Relaxed structures: MgSe

In MgSe, a fraction x of the Se atoms was replaced by Te. Every composition used one cell of 8 atoms with 4 of these sites, and the atoms and the lattice relaxed.

MgSe (Fm-3m), relaxed in MS1 (VASP):
{"group": "Fm-3m", "cell": {"a": 5.479}, "sites": [["Mg", "4a", 0, 0, 0], ["Se", "4b", 0, 0, 0.5]]}

MgSe (Fm-3m), relaxed in r2SCAN+rVV10 (VASP):
{"group": "Fm-3m", "cell": {"a": 5.448}, "sites": [["Mg", "4a", 0, 0, 0], ["Se", "4b", 0, 0, 0.5]]}

Mg4TeSe3 (Pm-3m), relaxed in HSE06 (VASP):
{"group": "Pm-3m", "cell": {"a": 5.588}, "sites": [["Mg", "1b", 0.5, 0.5, 0.5], ["Mg", "3d", 0, 0, 0.5], ["Se", "3c", 0, 0.5, 0.5], ["Te", "1a", 0, 0, 0]]}

Mg4TeSe3 (Pm-3m), relaxed in PBEsol (VASP):
{"group": "Pm-3m", "cell": {"a": 5.579}, "sites": [["Mg", "1b", 0.5, 0.5, 0.5], ["Mg", "3d", 0, 0, 0.5], ["Se", "3c", 0, 0.5, 0.5], ["Te", "1a", 0, 0, 0]]}

Mg2TeSe (P4/mmm), relaxed in HSE06 (VASP):
{"group": "P4/mmm", "cell": {"a": 4.043, "c": 5.696}, "sites": [["Mg", "1b", 0, 0, 0.5], ["Mg", "1c", 0.5, 0.5, 0], ["Se", "1d", 0.5, 0.5, 0.5], ["Te", "1a", 0, 0, 0]]}

Mg2TeSe (P4/mmm), relaxed in PBEsol (VASP):
{"group": "P4/mmm", "cell": {"a": 4.033, "c": 5.685}, "sites": [["Mg", "1a", 0, 0, 0], ["Mg", "1d", 0.5, 0.5, 0.5], ["Se", "1c", 0.5, 0.5, 0], ["Te", "1b", 0, 0, 0.5]]}

Mg2TeSe (P4/mmm), relaxed in MS1 (VASP):
{"group": "P4/mmm", "cell": {"a": 4.06, "c": 5.724}, "sites": [["Mg", "1a", 0, 0, 0], ["Mg", "1d", 0.5, 0.5, 0.5], ["Se", "1c", 0.5, 0.5, 0], ["Te", "1b", 0, 0, 0.5]]}

Mg2TeSe (P4/mmm), relaxed in r2SCAN+rVV10 (VASP):
{"group": "P4/mmm", "cell": {"a": 4.041, "c": 5.696}, "sites": [["Mg", "1b", 0, 0, 0.5], ["Mg", "1c", 0.5, 0.5, 0], ["Se", "1d", 0.5, 0.5, 0.5], ["Te", "1a", 0, 0, 0]]}

Mg4Te3Se (Pm-3m), relaxed in HSE06 (VASP):
{"group": "Pm-3m", "cell": {"a": 5.822}, "sites": [["Mg", "1a", 0, 0, 0], ["Mg", "3c", 0, 0.5, 0.5], ["Se", "1b", 0.5, 0.5, 0.5], ["Te", "3d", 0, 0, 0.5]]}

Mg4Te3Se (Pm-3m), relaxed in PBEsol (VASP):
{"group": "Pm-3m", "cell": {"a": 5.806}, "sites": [["Mg", "1a", 0, 0, 0], ["Mg", "3c", 0, 0.5, 0.5], ["Se", "1b", 0.5, 0.5, 0.5], ["Te", "3d", 0, 0, 0.5]]}

MgTe (Fm-3m), relaxed in HSE06 (VASP):
{"group": "Fm-3m", "cell": {"a": 5.924}, "sites": [["Mg", "4a", 0, 0, 0], ["Te", "4b", 0, 0, 0.5]]}

MgTe (Fm-3m), relaxed in MS1 (VASP):
{"group": "Fm-3m", "cell": {"a": 5.949}, "sites": [["Mg", "4a", 0, 0, 0], ["Te", "4b", 0, 0, 0.5]]}

MgTe (Fm-3m), relaxed in r2SCAN+rVV10 (VASP):
{"group": "Fm-3m", "cell": {"a": 5.925}, "sites": [["Mg", "4a", 0, 0, 0], ["Te", "4b", 0, 0, 0.5]]}
